Relaxed structures: Sr2Pd4ZnP3

In Sr2Pd4ZnP3, one Pd atom in 16 (site 1 of 3) was replaced by Cu or Cd. All runs used one cell of 40 atoms, in which the atoms and the lattice relaxed.

Sr2Pd4ZnP3 (P-4m2), relaxed in r2SCAN (our DFT code):
{"group": "P-4m2", "cell": {"a": 4.3, "c": 9.862}, "sites": [["P", "1d", 0, 0, 0.5], ["P", "2g", 0, 0.5, 0.8716], ["Pd", "1a", 0, 0, 0], ["Pd", "1b", 0.5, 0.5, 0], ["Pd", "2g", 0, 0.5, 0.6261], ["Sr", "2g", 0, 0.5, 0.2484], ["Zn", "1c", 0.5, 0.5, 0.5]]}

Sr2Pd4ZnP3 (P-4m2), relaxed in PBEsol (our DFT code):
{"group": "P-4m2", "cell": {"a": 4.253, "c": 9.799}, "sites": [["P", "1d", 0, 0, 0.5], ["P", "2g", 0, 0.5, 0.8717], ["Pd", "1a", 0, 0, 0], ["Pd", "1b", 0.5, 0.5, 0], ["Pd", "2g", 0, 0.5, 0.6279], ["Sr", "2g", 0, 0.5, 0.2496], ["Zn", "1c", 0.5, 0.5, 0.5]]}

Sr2Pd4ZnP3 (P-4m2), relaxed in vdW-DF3-opt1 (Quantum ESPRESSO):
{"group": "P-4m2", "cell": {"a": 4.281, "c": 9.823}, "sites": [["P", "1d", 0, 0, 0.5], ["P", "2g", 0, 0.5, 0.8714], ["Pd", "1a", 0, 0, 0], ["Pd", "1b", 0.5, 0.5, 0], ["Pd", "2g", 0, 0.5, 0.6275], ["Sr", "2g", 0, 0.5, 0.2492], ["Zn", "1c", 0.5, 0.5, 0.5]]}

Sr2Pd4ZnP3 (P-4m2), relaxed in r2SCAN+rVV10 (our DFT code):
{"group": "P-4m2", "cell": {"a": 4.277, "c": 9.845}, "sites": [["P", "1d", 0, 0, 0.5], ["P", "2g", 0, 0.5, 0.871], ["Pd", "1a", 0, 0, 0], ["Pd", "1b", 0.5, 0.5, 0], ["Pd", "2g", 0, 0.5, 0.6265], ["Sr", "2g", 0, 0.5, 0.2487], ["Zn", "1c", 0.5, 0.5, 0.5]]}

Sr2Pd4ZnP3 (P-4m2), relaxed in HSE06 (our DFT code):
{"group": "P-4m2", "cell": {"a": 4.308, "c": 9.802}, "sites": [["P", "1d", 0, 0, 0.5], ["P", "2g", 0, 0.5, 0.8744], ["Pd", "1a", 0, 0, 0], ["Pd", "1b", 0.5, 0.5, 0], ["Pd", "2g", 0, 0.5, 0.6272], ["Sr", "2g", 0, 0.5, 0.2476], ["Zn", "1c", 0.5, 0.5, 0.5]]}

Cu substituting for Pd (site 1 of 3) in Sr2Pd4ZnP3 (P-4m2), 1 in 16, relaxed in r2SCAN (our DFT code):
{"group": "I-4m2", "cell": {"a": 8.552, "c": 19.857}, "sites": [["Cu", "2a", 0, 0, 0], ["P", "2c", 0, 0.5, 0.25], ["P", "2d", 0, 0.5, 0.75], ["P", "4e", 0, 0, 0.251], ["P", "8i", 0, 0.2442, 0.9354], ["P", "8i", 0, 0.2497, 0.4356], ["Pd", "2b", 0, 0, 0.5], ["Pd", "4f", 0, 0.5, 0.0011], ["Pd", "8g", 0.2487, 0.2487, 0.5], ["Pd", "8i", 0, 0.2492, 0.8126], ["Pd", "8i", 0, 0.25, 0.3144], ["Sr", "8i", 0, 0.2478, 0.1231], ["Sr", "8i", 0, 0.2529, 0.6238], ["Zn", "8h", 0.2486, 0.2514, 0.25]]}

Cu substituting for Pd (site 1 of 3) in Sr2Pd4ZnP3 (P-4m2), 1 in 16, relaxed in PBEsol (our DFT code):
{"group": "I-4m2", "cell": {"a": 8.461, "c": 19.722}, "sites": [["Cu", "2a", 0, 0, 0], ["P", "2c", 0, 0.5, 0.25], ["P", "2d", 0, 0.5, 0.75], ["P", "4e", 0, 0, 0.2509], ["P", "8i", 0, 0.2446, 0.9357], ["P", "8i", 0, 0.2496, 0.4355], ["Pd", "2b", 0, 0, 0.5], ["Pd", "4f", 0, 0.5, 0.0008], ["Pd", "8g", 0.249, 0.249, 0.5], ["Pd", "8i", 0, 0.2494, 0.8137], ["Pd", "8i", 0, 0.2502, 0.315], ["Sr", "8i", 0, 0.2477, 0.1235], ["Sr", "8i", 0, 0.2525, 0.6243], ["Zn", "8h", 0.2489, 0.2511, 0.25]]}

Cu substituting for Pd (site 1 of 3) in Sr2Pd4ZnP3 (P-4m2), 1 in 16, relaxed in vdW-DF3-opt1 (Quantum ESPRESSO):
{"group": "I-4m2", "cell": {"a": 8.512, "c": 19.782}, "sites": [["Cu", "2a", 0, 0, 0], ["P", "2c", 0, 0.5, 0.25], ["P", "2d", 0, 0.5, 0.75], ["P", "4e", 0, 0, 0.2509], ["P", "8i", 0, 0.2437, 0.9357], ["P", "8i", 0, 0.2495, 0.4353], ["Pd", "2b", 0, 0, 0.5], ["Pd", "4f", 0, 0.5, 0.0008], ["Pd", "8g", 0.2488, 0.2488, 0.5], ["Pd", "8i", 0, 0.2493, 0.8137], ["Pd", "8i", 0, 0.2501, 0.3148], ["Sr", "8i", 0, 0.2479, 0.1234], ["Sr", "8i", 0, 0.2527, 0.6242], ["Zn", "8h", 0.249, 0.251, 0.25]]}

Cu substituting for Pd (site 1 of 3) in Sr2Pd4ZnP3 (P-4m2), 1 in 16, relaxed in r2SCAN+rVV10 (our DFT code):
{"group": "I-4m2", "cell": {"a": 8.509, "c": 19.811}, "sites": [["Cu", "2a", 0, 0, 0], ["P", "2c", 0, 0.5, 0.25], ["P", "2d", 0, 0.5, 0.75], ["P", "4e", 0, 0, 0.251], ["P", "8i", 0, 0.2441, 0.9353], ["P", "8i", 0, 0.2496, 0.4353], ["Pd", "2b", 0, 0, 0.5], ["Pd", "4f", 0, 0.5, 0.001], ["Pd", "8g", 0.2487, 0.2487, 0.5], ["Pd", "8i", 0, 0.2492, 0.8129], ["Pd", "8i", 0, 0.25, 0.3145], ["Sr", "8i", 0, 0.2479, 0.1232], ["Sr", "8i", 0, 0.2529, 0.6239], ["Zn", "8h", 0.2487, 0.2513, 0.25]]}

Cu substituting for Pd (site 1 of 3) in Sr2Pd4ZnP3 (P-4m2), 1 in 16, relaxed in HSE06 (our DFT code):
{"group": "I-4m2", "cell": {"a": 8.566, "c": 19.769}, "sites": [["Cu", "2a", 0, 0, 0], ["P", "2c", 0, 0.5, 0.25], ["P", "2d", 0, 0.5, 0.75], ["P", "4e", 0, 0, 0.2517], ["P", "8i", 0, 0.2471, 0.935], ["P", "8i", 0, 0.2499, 0.4377], ["Pd", "2b", 0, 0, 0.5], ["Pd", "4f", 0, 0.5, 0.0006], ["Pd", "8g", 0.2494, 0.2494, 0.5], ["Pd", "8i", 0, 0.2493, 0.8115], ["Pd", "8i", 0, 0.2503, 0.3161], ["Sr", "8i", 0, 0.2465, 0.1223], ["Sr", "8i", 0, 0.2532, 0.6234], ["Zn", "8h", 0.2466, 0.2534, 0.25]]}

Cd substituting for Pd (site 1 of 3) in Sr2Pd4ZnP3 (P-4m2), 1 in 16, relaxed in r2SCAN (our DFT code):
{"group": "I-4m2", "cell": {"a": 8.573, "c": 20.073}, "sites": [["Cd", "2a", 0, 0, 0], ["P", "2c", 0, 0.5, 0.25], ["P", "2d", 0, 0.5, 0.75], ["P", "4e", 0, 0, 0.2515], ["P", "8i", 0, 0.2533, 0.4356], ["P", "8i", 0, 0.2605, 0.9297], ["Pd", "2b", 0, 0, 0.5], ["Pd", "4f", 0, 0.5, 0.0008], ["Pd", "8g", 0.2436, 0.2436, 0.5], ["Pd", "8i", 0, 0.2503, 0.3156], ["Pd", "8i", 0, 0.2505, 0.809], ["Sr", "8i", 0, 0.2494, 0.6245], ["Sr", "8i", 0, 0.2498, 0.1248], ["Zn", "8h", 0.2453, 0.2547, 0.25]]}

Cd substituting for Pd (site 1 of 3) in Sr2Pd4ZnP3 (P-4m2), 1 in 16, relaxed in PBEsol (our DFT code):
{"group": "I-4m2", "cell": {"a": 8.484, "c": 19.906}, "sites": [["Cd", "2a", 0, 0, 0], ["P", "2c", 0, 0.5, 0.25], ["P", "2d", 0, 0.5, 0.75], ["P", "4e", 0, 0, 0.2514], ["P", "8i", 0, 0.2523, 0.4355], ["P", "8i", 0, 0.2617, 0.9303], ["Pd", "2b", 0, 0, 0.5], ["Pd", "4f", 0, 0.5, 0.0008], ["Pd", "8g", 0.2454, 0.2454, 0.5], ["Pd", "8i", 0, 0.2503, 0.316], ["Pd", "8i", 0, 0.2505, 0.8104], ["Sr", "8i", 0, 0.2491, 0.625], ["Sr", "8i", 0, 0.2497, 0.1251], ["Zn", "8h", 0.2458, 0.2542, 0.25]]}

Cd substituting for Pd (site 1 of 3) in Sr2Pd4ZnP3 (P-4m2), 1 in 16, relaxed in vdW-DF3-opt1 (Quantum ESPRESSO):
{"group": "I-4m2", "cell": {"a": 8.535, "c": 19.98}, "sites": [["Cd", "2a", 0, 0, 0], ["P", "2c", 0, 0.5, 0.25], ["P", "2d", 0, 0.5, 0.75], ["P", "4e", 0, 0, 0.2514], ["P", "8i", 0, 0.2525, 0.4354], ["P", "8i", 0, 0.2614, 0.9301], ["Pd", "2b", 0, 0, 0.5], ["Pd", "4f", 0, 0.5, 0.0009], ["Pd", "8g", 0.2454, 0.2454, 0.5], ["Pd", "8i", 0, 0.2502, 0.3159], ["Pd", "8i", 0, 0.2503, 0.8102], ["Sr", "8i", 0, 0.2491, 0.6248], ["Sr", "8i", 0, 0.2499, 0.1251], ["Zn", "8h", 0.2459, 0.2541, 0.25]]}

Cd substituting for Pd (site 1 of 3) in Sr2Pd4ZnP3 (P-4m2), 1 in 16, relaxed in r2SCAN+rVV10 (our DFT code):
{"group": "I-4m2", "cell": {"a": 8.53, "c": 20.021}, "sites": [["Cd", "2a", 0, 0, 0], ["P", "2c", 0, 0.5, 0.25], ["P", "2d", 0, 0.5, 0.75], ["P", "4e", 0, 0, 0.2515], ["P", "8i", 0, 0.2532, 0.4352], ["P", "8i", 0, 0.2606, 0.9297], ["Pd", "2b", 0, 0, 0.5], ["Pd", "4f", 0, 0.5, 0.0008], ["Pd", "8g", 0.2438, 0.2438, 0.5], ["Pd", "8i", 0, 0.2504, 0.3157], ["Pd", "8i", 0, 0.2505, 0.8094], ["Sr", "8i", 0, 0.2492, 0.6246], ["Sr", "8i", 0, 0.2495, 0.1248], ["Zn", "8h", 0.2455, 0.2545, 0.25]]}

Cd substituting for Pd (site 1 of 3) in Sr2Pd4ZnP3 (P-4m2), 1 in 16, relaxed in HSE06 (our DFT code):
{"group": "I-4m2", "cell": {"a": 8.575, "c": 20.03}, "sites": [["Cd", "2a", 0, 0, 0], ["P", "2c", 0, 0.5, 0.25], ["P", "2d", 0, 0.5, 0.75], ["P", "4e", 0, 0, 0.2517], ["P", "8i", 0, 0.256, 0.437], ["P", "8i", 0, 0.2614, 0.9295], ["Pd", "2b", 0, 0, 0.5], ["Pd", "4f", 0, 0.5, 0.0002], ["Pd", "8g", 0.2419, 0.2419, 0.5], ["Pd", "8i", 0, 0.2502, 0.3174], ["Pd", "8i", 0, 0.2516, 0.808], ["Sr", "8i", 0, 0.2487, 0.124], ["Sr", "8i", 0, 0.2495, 0.624], ["Zn", "8h", 0.2432, 0.2568, 0.25]]}
